Relaxed structures: LaTiO3

Hydrostatic pressure was applied to LaTiO3. The atoms and the lattice relaxed at each pressure.

LaTiO3 (P-3m1), at 2.5 GPa, spin-polarized, relaxed in PBE (VASP):
{"group": "P-3m1", "cell": {"a": 3.682, "c": 11.173}, "sites": [["La", "2d", "1/3", "2/3", 0.3497], ["O", "2c", 0, 0, 0.2114], ["O", "2d", "1/3", "2/3", 0.0704], ["O", "2d", "1/3", "2/3", 0.5803], ["Ti", "2d", "1/3", "2/3", 0.8965]]}

LaTiO3 (P-3m1), at 5 GPa, spin-polarized, relaxed in PBE (VASP):
{"group": "P-3m1", "cell": {"a": 3.67, "c": 11.046}, "sites": [["La", "2d", "1/3", "2/3", 0.3493], ["O", "2c", 0, 0, 0.2111], ["O", "2d", "1/3", "2/3", 0.0714], ["O", "2d", "1/3", "2/3", 0.5799], ["Ti", "2d", "1/3", "2/3", 0.8959]]}

LaTiO3 (P-3m1), at 10 GPa, spin-polarized, relaxed in PBE (VASP):
{"group": "P-3m1", "cell": {"a": 3.645, "c": 10.751}, "sites": [["La", "2d", "1/3", "2/3", 0.3471], ["O", "2c", 0, 0, 0.208], ["O", "2d", "1/3", "2/3", 0.0781], ["O", "2d", "1/3", "2/3", 0.5802], ["Ti", "2d", "1/3", "2/3", 0.8987]]}
